Relaxed structures: KMgSb

In KMgSb, every Sb atom was replaced by P or As. Each began in the structure of KMgSb, and the atoms and the lattice relaxed within its symmetry.

KMgSb (P4/nmm), relaxed in PBEsol+D3(BJ) (SIESTA):
{"group": "P4/nmm", "origin": 2, "cell": {"a": 4.691, "c": 8.027}, "sites": [["K", "2c", 0.25, 0.25, 0.3532], ["Mg", "2a", 0.25, 0.75, 0], ["Sb", "2c", 0.25, 0.25, 0.7898]]}

KMgP (P4/nmm), relaxed in PBEsol+D3(BJ) (SIESTA):
{"group": "P4/nmm", "origin": 2, "cell": {"a": 4.362, "c": 7.338}, "sites": [["K", "2c", 0.25, 0.25, 0.3616], ["Mg", "2a", 0.25, 0.75, 0], ["P", "2c", 0.25, 0.25, 0.8049]]}

KMgAs (P4/nmm), relaxed in PBEsol+D3(BJ) (SIESTA):
{"group": "P4/nmm", "origin": 2, "cell": {"a": 4.457, "c": 7.535}, "sites": [["As", "2c", 0.25, 0.25, 0.7992], ["K", "2c", 0.25, 0.25, 0.3592], ["Mg", "2a", 0.25, 0.75, 0]]}

KMgAs (P4/nmm), held on the lattice of KMgSb, relaxed in PBEsol (GPAW):
{"group": "P4/nmm", "origin": 2, "cell": {"a": 4.774, "c": 8.168}, "sites": [["As", "2c", 0.25, 0.25, 0.8246], ["K", "2c", 0.25, 0.25, 0.3374], ["Mg", "2a", 0.25, 0.75, 0]]}

KMgAs (P4/nmm), held on the lattice of KMgSb, relaxed in r2SCAN (VASP):
{"group": "P4/nmm", "origin": 2, "cell": {"a": 4.82, "c": 8.252}, "sites": [["As", "2c", 0.25, 0.25, 0.8301], ["K", "2c", 0.25, 0.25, 0.3351], ["Mg", "2a", 0.25, 0.75, 0]]}

KMgAs (P4/nmm), held on the lattice of KMgSb, relaxed in PBEsol+D3(BJ) (SIESTA):
{"group": "P4/nmm", "origin": 2, "cell": {"a": 4.69, "c": 8.027}, "sites": [["As", "2c", 0.25, 0.25, 0.8146], ["K", "2c", 0.25, 0.25, 0.3457], ["Mg", "2a", 0.25, 0.75, 0]]}
